Relaxed structures: MgZn3O4

Biaxial strain was applied to MgZn3O4 in the (11-20) plane. Positive strain is tensile. The atoms and the rest of the lattice relaxed, so that the only stress is the imposed one.

MgZn3O4 (P3m1), relaxed in PBEsol (our DFT code):
{"group": "P3m1", "cell": {"a": 3.246, "c": 10.348}, "sites": [["Mg", "1b", "1/3", "2/3", 0.4971], ["O", "1b", "1/3", "2/3", 0.1914], ["O", "1b", "1/3", "2/3", 0.6891], ["O", "1c", "2/3", "1/3", 0.4415], ["O", "1c", "2/3", "1/3", 0.941], ["Zn", "1b", "1/3", "2/3", 0.9999], ["Zn", "1c", "2/3", "1/3", 0.2508], ["Zn", "1c", "2/3", "1/3", 0.7498]]}

MgZn3O4 (P3m1), relaxed in optB88-vdW (SIESTA):
{"group": "P3m1", "cell": {"a": 3.287, "c": 10.437}, "sites": [["Mg", "1b", "1/3", "2/3", 0.4968], ["O", "1b", "1/3", "2/3", 0.1919], ["O", "1b", "1/3", "2/3", 0.6887], ["O", "1c", "2/3", "1/3", 0.4423], ["O", "1c", "2/3", "1/3", 0.9411], ["Zn", "1b", "1/3", "2/3", 0.9998], ["Zn", "1c", "2/3", "1/3", 0.2508], ["Zn", "1c", "2/3", "1/3", 0.7493]]}

MgZn3O4 (P3m1), -2.4% biaxial strain in the (11-20) plane, relaxed in PBEsol (our DFT code):
{"group": "Cm", "cell": {"a": 5.488, "b": 3.338, "c": 10.1, "beta": 90.0}, "sites": [["Mg", "2a", 0.3304, 0, 0.4954], ["O", "2a", 0.1724, 0.5, 0.4435], ["O", "2a", 0.1732, 0.5, 0.9429], ["O", "2a", 0.3266, 0, 0.6907], ["O", "2a", 0.3274, 0, 0.1935], ["Zn", "2a", 0.1693, 0.5, 0.7476], ["Zn", "2a", 0.1703, 0.5, 0.249], ["Zn", "2a", 0.3304, 0, 0.998]]}

MgZn3O4 (P3m1), -2.4% biaxial strain in the (11-20) plane, relaxed in optB88-vdW (SIESTA):
{"group": "Cm", "cell": {"a": 5.557, "b": 3.377, "c": 10.187, "beta": 90.0}, "sites": [["Mg", "2a", 0.331, 0, 0.4951], ["O", "2a", 0.1725, 0.5, 0.9431], ["O", "2a", 0.1728, 0.5, 0.4441], ["O", "2a", 0.3271, 0, 0.6905], ["O", "2a", 0.3273, 0, 0.1938], ["Zn", "2a", 0.1695, 0.5, 0.7475], ["Zn", "2a", 0.1698, 0.5, 0.2486], ["Zn", "2a", 0.33, 0, 0.9979]]}

MgZn3O4 (P3m1), -1.2% biaxial strain in the (11-20) plane, relaxed in PBEsol (our DFT code):
{"group": "Cm", "cell": {"a": 5.555, "b": 3.291, "c": 10.224, "beta": 90.0}, "sites": [["Mg", "2a", 0.332, 0, 0.4963], ["O", "2a", 0.1694, 0.5, 0.4424], ["O", "2a", 0.1697, 0.5, 0.9419], ["O", "2a", 0.3302, 0, 0.6898], ["O", "2a", 0.3305, 0, 0.1924], ["Zn", "2a", 0.168, 0.5, 0.7487], ["Zn", "2a", 0.1684, 0.5, 0.2499], ["Zn", "2a", 0.3319, 0, 0.999]]}

MgZn3O4 (P3m1), -1.2% biaxial strain in the (11-20) plane, relaxed in optB88-vdW (SIESTA):
{"group": "Cm", "cell": {"a": 5.625, "b": 3.329, "c": 10.312, "beta": 90.0}, "sites": [["Mg", "2a", 0.3316, 0, 0.4959], ["O", "2a", 0.1688, 0.5, 0.4431], ["O", "2a", 0.1703, 0.5, 0.9422], ["O", "2a", 0.3302, 0, 0.6896], ["O", "2a", 0.3305, 0, 0.1927], ["Zn", "2a", 0.1677, 0.5, 0.7487], ["Zn", "2a", 0.168, 0.5, 0.2497], ["Zn", "2a", 0.3328, 0, 0.9988]]}

MgZn3O4 (P3m1), +1.2% biaxial strain in the (11-20) plane, relaxed in PBEsol (our DFT code):
{"group": "Cm", "cell": {"a": 5.69, "b": 3.205, "c": 10.473, "beta": 90.0}, "sites": [["Mg", "2a", 0.1654, 0.5, 0.5022], ["O", "2a", 0.1639, 0.5, 0.3116], ["O", "2a", 0.1642, 0.5, 0.8094], ["O", "2a", 0.3357, 0, 0.5594], ["O", "2a", 0.336, 0, 0.0597], ["Zn", "2a", 0.1653, 0.5, 0.9993], ["Zn", "2a", 0.3346, 0, 0.2493], ["Zn", "2a", 0.3349, 0, 0.7485]]}

MgZn3O4 (P3m1), +1.2% biaxial strain in the (11-20) plane, relaxed in optB88-vdW (SIESTA):
{"group": "Cm", "cell": {"a": 5.762, "b": 3.244, "c": 10.562, "beta": 90.0}, "sites": [["Mg", "2a", 0.1654, 0.5, 0.5025], ["O", "2a", 0.1639, 0.5, 0.3117], ["O", "2a", 0.1639, 0.5, 0.8092], ["O", "2a", 0.3357, 0, 0.5588], ["O", "2a", 0.3363, 0, 0.0594], ["Zn", "2a", 0.1657, 0.5, 0.9994], ["Zn", "2a", 0.3344, 0, 0.2494], ["Zn", "2a", 0.3346, 0, 0.749]]}

MgZn3O4 (P3m1), +2.4% biaxial strain in the (11-20) plane, relaxed in PBEsol (our DFT code):
{"group": "Cm", "cell": {"a": 5.758, "b": 3.167, "c": 10.597, "beta": 90.0}, "sites": [["Mg", "2a", 0.1644, 0.5, 0.5017], ["O", "2a", 0.1616, 0.5, 0.3121], ["O", "2a", 0.162, 0.5, 0.8101], ["O", "2a", 0.3378, 0, 0.5602], ["O", "2a", 0.3382, 0, 0.0603], ["Zn", "2a", 0.1641, 0.5, 0.9986], ["Zn", "2a", 0.3357, 0, 0.2485], ["Zn", "2a", 0.3362, 0, 0.7479]]}

MgZn3O4 (P3m1), +2.4% biaxial strain in the (11-20) plane, relaxed in r2SCAN (our DFT code):
{"group": "Cm", "cell": {"a": 5.759, "b": 3.169, "c": 10.595, "beta": 90.0}, "sites": [["Mg", "2a", 0.1643, 0.5, 0.5015], ["O", "2a", 0.1618, 0.5, 0.3126], ["O", "2a", 0.1621, 0.5, 0.8099], ["O", "2a", 0.3376, 0, 0.5596], ["O", "2a", 0.3381, 0, 0.0604], ["Zn", "2a", 0.1639, 0.5, 0.9986], ["Zn", "2a", 0.3358, 0, 0.2489], ["Zn", "2a", 0.3363, 0, 0.7479]]}

MgZn3O4 (P3m1), +2.4% biaxial strain in the (11-20) plane, relaxed in optB88-vdW (SIESTA):
{"group": "Cm", "cell": {"a": 5.83, "b": 3.206, "c": 10.688, "beta": 90.0}, "sites": [["Mg", "2a", 0.1633, 0.5, 0.5019], ["O", "2a", 0.1614, 0.5, 0.3124], ["O", "2a", 0.1618, 0.5, 0.8098], ["O", "2a", 0.3368, 0, 0.5593], ["O", "2a", 0.3397, 0, 0.0602], ["Zn", "2a", 0.1659, 0.5, 0.9989], ["Zn", "2a", 0.3352, 0, 0.2489], ["Zn", "2a", 0.3358, 0, 0.748]]}

MgZn3O4 (P3m1), +2.4% biaxial strain in the (11-20) plane, other dimensions held, relaxed in PBEsol (our DFT code):
{"group": "Cm", "cell": {"a": 5.758, "b": 3.246, "c": 10.597, "beta": 90.0}, "sites": [["Mg", "2a", 0.1656, 0.5, 0.5024], ["O", "2a", 0.1642, 0.5, 0.3112], ["O", "2a", 0.1644, 0.5, 0.8094], ["O", "2a", 0.3355, 0, 0.5598], ["O", "2a", 0.3358, 0, 0.0595], ["Zn", "2a", 0.1655, 0.5, 0.9992], ["Zn", "2a", 0.3344, 0, 0.2491], ["Zn", "2a", 0.3346, 0, 0.7488]]}

MgZn3O4 (P3m1), +2.4% biaxial strain in the (11-20) plane, other dimensions held, relaxed in optB88-vdW (SIESTA):
{"group": "Cm", "cell": {"a": 5.83, "b": 3.287, "c": 10.688, "beta": 90.0}, "sites": [["Mg", "2a", 0.1653, 0.5, 0.5026], ["O", "2a", 0.1643, 0.5, 0.3117], ["O", "2a", 0.1645, 0.5, 0.8091], ["O", "2a", 0.3352, 0, 0.5589], ["O", "2a", 0.3359, 0, 0.0595], ["Zn", "2a", 0.1657, 0.5, 0.9994], ["Zn", "2a", 0.3344, 0, 0.2496], ["Zn", "2a", 0.3348, 0, 0.7487]]}
